Relaxed structures: NiPt3O8

Biaxial strain was applied to NiPt3O8 in the (0001) plane. Positive strain is tensile. The atoms and the rest of the lattice relaxed, so that the only stress is the imposed one.

NiPt3O8 (P-3m1), relaxed in LDA+U (SIESTA):
{"group": "P-3m1", "cell": {"a": 6.049, "c": 3.936}, "sites": [["Ni", "1a", 0, 0, 0], ["O", "2d", "1/3", "2/3", 0.7516], ["O", "6i", 0.1589, 0.3179, 0.2331], ["Pt", "3e", 0, 0.5, 0]]}

NiPt3O8 (P-3m1), +0.75% biaxial strain in the (0001) plane, relaxed in r2SCAN+rVV10 (VASP):
{"group": "P-3m1", "cell": {"a": 6.141, "c": 4.068}, "sites": [["Ni", "1a", 0, 0, 0], ["O", "2d", "1/3", "2/3", 0.7611], ["O", "6i", 0.1589, 0.3178, 0.2244], ["Pt", "3e", 0, 0.5, 0]]}

NiPt3O8 (P-3m1), +0.75% biaxial strain in the (0001) plane, relaxed in rev-vdW-DF2 (VASP):
{"group": "P-3m1", "cell": {"a": 6.188, "c": 4.12}, "sites": [["Ni", "1a", 0, 0, 0], ["O", "2d", "1/3", "2/3", 0.2362], ["O", "6i", 0.1596, 0.3192, 0.7778], ["Pt", "3e", 0, 0.5, 0]]}

NiPt3O8 (P-3m1), +1.5% biaxial strain in the (0001) plane, relaxed in r2SCAN+rVV10 (VASP):
{"group": "P-3m1", "cell": {"a": 6.187, "c": 4.028}, "sites": [["Ni", "1a", 0, 0, 0], ["O", "2d", "1/3", "2/3", 0.7628], ["O", "6i", 0.1593, 0.3186, 0.2236], ["Pt", "3e", 0, 0.5, 0]]}

NiPt3O8 (P-3m1), +1.5% biaxial strain in the (0001) plane, relaxed in rev-vdW-DF2 (VASP):
{"group": "P-3m1", "cell": {"a": 6.234, "c": 4.081}, "sites": [["Ni", "1a", 0, 0, 0], ["O", "2d", "1/3", "2/3", 0.2345], ["O", "6i", 0.16, 0.32, 0.7787], ["Pt", "3e", 0, 0.5, 0]]}

NiPt3O8 (P-3m1), +2.25% biaxial strain in the (0001) plane, relaxed in r2SCAN+rVV10 (VASP):
{"group": "P-3m1", "cell": {"a": 6.233, "c": 3.989}, "sites": [["Ni", "1a", 0, 0, 0], ["O", "2d", "1/3", "2/3", 0.2356], ["O", "6i", 0.1597, 0.3194, 0.7772], ["Pt", "3e", 0, 0.5, 0]]}

NiPt3O8 (P-3m1), +2.25% biaxial strain in the (0001) plane, relaxed in rev-vdW-DF2 (VASP):
{"group": "P-3m1", "cell": {"a": 6.28, "c": 4.044}, "sites": [["Ni", "1a", 0, 0, 0], ["O", "2d", "1/3", "2/3", 0.7672], ["O", "6i", 0.1604, 0.3208, 0.2203], ["Pt", "3e", 0, 0.5, 0]]}

NiPt3O8 (P-3m1), +2.25% biaxial strain in the (0001) plane, relaxed in LDA+U (SIESTA):
{"group": "P-3m1", "cell": {"a": 6.186, "c": 3.819}, "sites": [["Ni", "1a", 0, 0, 0], ["O", "2d", "1/3", "2/3", 0.2436], ["O", "6i", 0.1601, 0.3203, 0.7694], ["Pt", "3e", 0, 0.5, 0]]}

NiPt3O8 (P-3m1), +2.25% biaxial strain in the (0001) plane, other dimensions held, relaxed in r2SCAN+rVV10 (VASP):
{"group": "P-3m1", "cell": {"a": 6.233, "c": 4.111}, "sites": [["Ni", "1a", 0, 0, 0], ["O", "2d", "1/3", "2/3", 0.2294], ["O", "6i", 0.1596, 0.3193, 0.7829], ["Pt", "3e", 0, 0.5, 0]]}

NiPt3O8 (P-3m1), +2.25% biaxial strain in the (0001) plane, other dimensions held, relaxed in rev-vdW-DF2 (VASP):
{"group": "P-3m1", "cell": {"a": 6.28, "c": 4.158}, "sites": [["Ni", "1a", 0, 0, 0], ["O", "2d", "1/3", "2/3", 0.7728], ["O", "6i", 0.1604, 0.3208, 0.215], ["Pt", "3e", 0, 0.5, 0]]}
